Relaxed structures: CaF2

In CaF2, every F atom was replaced by H, Cl or Br. Each began in the structure of CaF2, and the atoms and the lattice relaxed within its symmetry.

CaF2 (Fm-3m), relaxed in revTPSS (VASP):
{"group": "Fm-3m", "cell": {"a": 5.489}, "sites": [["Ca", "4a", 0, 0, 0], ["F", "8c", 0.25, 0.25, 0.25]]}

CaF2 (Fm-3m), relaxed in PBE+D3 (CP2K):
{"group": "Fm-3m", "cell": {"a": 5.518}, "sites": [["Ca", "4a", 0, 0, 0], ["F", "8c", 0.25, 0.25, 0.25]]}

CaH2 (Fm-3m), relaxed in revTPSS (VASP):
{"group": "Fm-3m", "cell": {"a": 5.42}, "sites": [["Ca", "4a", 0, 0, 0], ["H", "8c", 0.25, 0.25, 0.25]]}

CaH2 (Fm-3m), relaxed in PBE+D3 (CP2K):
{"group": "Fm-3m", "cell": {"a": 5.321}, "sites": [["Ca", "4a", 0, 0, 0], ["H", "8c", 0.25, 0.25, 0.25]]}

CaCl2 (Fm-3m), relaxed in revTPSS (VASP):
{"group": "Fm-3m", "cell": {"a": 6.725}, "sites": [["Ca", "4a", 0, 0, 0], ["Cl", "8c", 0.25, 0.25, 0.25]]}

CaCl2 (Fm-3m), relaxed in PBE+D3 (CP2K):
{"group": "Fm-3m", "cell": {"a": 6.717}, "sites": [["Ca", "4a", 0, 0, 0], ["Cl", "8c", 0.25, 0.25, 0.25]]}

CaBr2 (Fm-3m), unstable to distortion according to a learned potential, relaxed in PBEsol (VASP):
{"group": "Fm-3m", "cell": {"a": 7.047}, "sites": [["Br", "8c", 0.25, 0.25, 0.25], ["Ca", "4a", 0, 0, 0]]}

CaBr2 (Fm-3m), unstable to distortion according to a learned potential, relaxed in LDA (Quantum ESPRESSO):
{"group": "Fm-3m", "cell": {"a": 6.927}, "sites": [["Br", "8c", 0.25, 0.25, 0.25], ["Ca", "4a", 0, 0, 0]]}

CaBr2 (Fm-3m), unstable to distortion according to a learned potential, relaxed in revTPSS (VASP):
{"group": "Fm-3m", "cell": {"a": 7.148}, "sites": [["Br", "8c", 0.25, 0.25, 0.25], ["Ca", "4a", 0, 0, 0]]}

CaBr2 (Fm-3m), unstable to distortion according to a learned potential, relaxed in PBE+D3 (CP2K):
{"group": "Fm-3m", "cell": {"a": 7.148}, "sites": [["Br", "8c", 0.25, 0.25, 0.25], ["Ca", "4a", 0, 0, 0]]}
